Relaxed structures: In2GaP3

One point defect at a time was put into In2GaP3: Ga-on-P antisite (next to 1 Ga and 3 In); In-on-Ga antisite; In vacancy (site 2 of 2). The perfect cell has 24 atoms. Its lattice was held, and the atoms relaxed.

A neutral Ga-on-P antisite (next to 1 Ga and 3 In) in In2GaP3 (P3m1), 24-atom cell, relaxed in PBEsol (VASP):
{"group": "P3m1", "cell": {"a": 8.105, "c": 9.958}, "sites": [["Ga", "1a", 0, 0, 0.2254], ["Ga", "1a", 0, 0, 0.9877], ["Ga", "3d", 0.0007, 0.5003, 0.9997], ["In", "1b", "1/3", "2/3", 0.3231], ["In", "1c", "2/3", "1/3", 0.6825], ["In", "3d", 0.1689, 0.3378, 0.6719], ["In", "3d", 0.3358, 0.1679, 0.3357], ["P", "1b", "1/3", "2/3", 0.5746], ["P", "1c", "2/3", "1/3", 0.9351], ["P", "3d", 0.1685, 0.3371, 0.926], ["P", "3d", 0.3364, 0.1682, 0.5875], ["P", "3d", 0.5009, 0.0018, 0.2364]]}

A neutral In-on-Ga antisite in In2GaP3 (P3m1), 24-atom cell, relaxed in PBEsol (VASP):
{"group": "P3m1", "cell": {"a": 8.105, "c": 9.958}, "sites": [["Ga", "3d", 0.3339, 0.167, 0.0001], ["In", "1a", 0, 0, 0.678], ["In", "1b", "1/3", "2/3", 0.9993], ["In", "1c", "2/3", "1/3", 0.3225], ["In", "3d", 0.165, 0.3299, 0.3312], ["In", "3d", 0.5017, 0.0034, 0.6706], ["P", "1a", 0, 0, 0.9318], ["P", "1b", "1/3", "2/3", 0.2513], ["P", "1c", "2/3", "1/3", 0.575], ["P", "3d", 0.1657, 0.3313, 0.5847], ["P", "3d", 0.332, 0.166, 0.2357], ["P", "3d", 0.5074, 0.0149, 0.925]]}

A neutral In vacancy (site 2 of 2) in In2GaP3 (P3m1), 24-atom cell, relaxed in PBEsol (VASP):
{"group": "P3m1", "cell": {"a": 8.105, "c": 9.958}, "sites": [["Ga", "1b", "1/3", "2/3", 0.0026], ["Ga", "3d", 0.3254, 0.1627, 0.9933], ["In", "1c", "2/3", "1/3", 0.323], ["In", "3d", 0.0083, 0.5042, 0.6676], ["In", "3d", 0.1652, 0.3304, 0.3391], ["P", "1a", 0, 0, 0.9118], ["P", "1b", "1/3", "2/3", 0.2433], ["P", "1c", "2/3", "1/3", 0.5803], ["P", "3d", 0.0001, 0.5, 0.9278], ["P", "3d", 0.1467, 0.2933, 0.5934], ["P", "3d", 0.3285, 0.1643, 0.234]]}
